Magnetic moments of LuV10Mn2 (Cmcm)

The starting structure is that of LuOs2Al10 (Cmcm), with Al replaced by V, and Os replaced by Mn.

Method
VASP relaxed the atoms and the lattice in PBE, with PBE PAW potentials (V_pv, Mn_pv, Lu_3), a 520 eV cutoff, Gaussian smearing of 0.1 eV and 4×4×3 k-points along the computed cell's own vectors. The spins are collinear and spin–orbit coupling is left out, so no moment has an orbital part. An atom's moment is the part within a sphere round it, so the atoms' moments needn't add up to the cell's.

Computing times, on virtual CPUs of a shared Intel Xeon server
Method | k-points | Work | Runs | Total CPU time
PBE (VASP) | 4×4×3 | 1 cell of 26 atoms, relaxed | 5 | 6 h
A total includes any relaxation, mostly from another method's geometry, and further runs for band edges, spin states, other properties or references, whose cells and meshes can differ.

The PBE formation energy is against the pure elements, each relaxed by the same method, and has no fitted corrections. In a test on known compounds, such values lay typically 0.05 eV per atom from measured enthalpies, and over 0.18 in one case of ten.

Structure
The crystal is orthorhombic, Cmcm (No. 63), with a = 8.981 Å, b = 9.992 Å, c = 8.354 Å. These and the sites are of the conventional cell, and the computed one has 26 atoms.

Element | Site | Position | Spin moment in PBE (μB)
V | 8g | 0.1380, 0.3993, 1/4 | 0.00
V | 8f | 0, 0.6052, 0.0754 | 0.00
V | 8g | 0.2583, 0.1498, 1/4 | 0.00
V | 8f | 0, 0.1858, 0.1026 | 0.00
V | 8e | 0.2243, 0, 0 | 0.00
Mn | 8d | 1/4, 1/4, 0 | 0.00
Lu | 4c | 0, 0.1157, 3/4 | 0.00

Results
Net spin moment of the 26-atom cell: PBE gives 0.00 μB
Formation energy: PBE gives 0.032 eV/atom
Volume: PBE gives 14.42 Å³ per atom

In PBE the state given has no atom with a moment of 0.1 μB or more, and no gap or one of under 0.1 eV. Its spins started with sizes of 2.5 μB on V and 4 μB on Mn. The crystal was relaxed from a start with parallel spins. No antiparallel start was tried, and one might keep its moments. The relaxation kept the symmetry of the atoms and their starting spins. Any distortions of under 0.02 Å were then averaged out.

As the formation energy is positive, the crystal is unstable against its elements in this method.